Relaxed structures: InGa3Se4

In InGa3Se4, one Ga atom in 12 (site 3 of 3) was replaced by Zn or Pb. All runs used one cell of 32 atoms, in which the atoms and the lattice relaxed.

Zn substituting for Ga (site 3 of 3) in InGa3Se4 (P3m1), 1 in 12, spin-polarized, relaxed in PBE+D3(BJ) (GPAW):
{"group": "P3m1", "cell": {"a": 7.709, "c": 15.742}, "sites": [["Ga", "1a", 0, 0, 0.4278], ["Ga", "1c", "2/3", "1/3", 0.0875], ["Ga", "3d", 0.1669, 0.3338, 0.0876], ["Ga", "3d", 0.5019, 0.0037, 0.4206], ["Ga", "3d", 0.503, 0.006, 0.5771], ["In", "1c", "2/3", "1/3", 0.9213], ["In", "3d", 0.167, 0.3341, 0.9215], ["Se", "1a", 0, 0, 0.16], ["Se", "1a", 0, 0, 0.8348], ["Se", "1b", "1/3", "2/3", 0.3505], ["Se", "1b", "1/3", "2/3", 0.6444], ["Se", "3d", 0.3314, 0.1657, 0.3482], ["Se", "3d", 0.3349, 0.1675, 0.6475], ["Se", "3d", 0.5, 0.0001, 0.8341], ["Se", "3d", 0.5002, 0.0003, 0.1606], ["Zn", "1a", 0, 0, 0.5819]]}

Pb substituting for Ga (site 3 of 3) in InGa3Se4 (P3m1), 1 in 12, spin-polarized, relaxed in PBE+D3(BJ) (GPAW):
{"group": "P3m1", "cell": {"a": 7.767, "c": 16.063}, "sites": [["Ga", "1a", 0, 0, 0.3963], ["Ga", "1c", "2/3", "1/3", 0.0873], ["Ga", "3d", 0.1667, 0.3334, 0.0873], ["Ga", "3d", 0.5008, 0.0017, 0.4229], ["Ga", "3d", 0.5026, 0.0051, 0.5769], ["In", "1c", "2/3", "1/3", 0.924], ["In", "3d", 0.1662, 0.3324, 0.9244], ["Pb", "1a", 0, 0, 0.5711], ["Se", "1a", 0, 0, 0.1585], ["Se", "1a", 0, 0, 0.8385], ["Se", "1b", "1/3", "2/3", 0.3538], ["Se", "1b", "1/3", "2/3", 0.644], ["Se", "3d", 0.0007, 0.5003, 0.1581], ["Se", "3d", 0.0011, 0.5005, 0.8395], ["Se", "3d", 0.3503, 0.1752, 0.3446], ["Se", "3d", 0.3577, 0.1788, 0.6552]]}
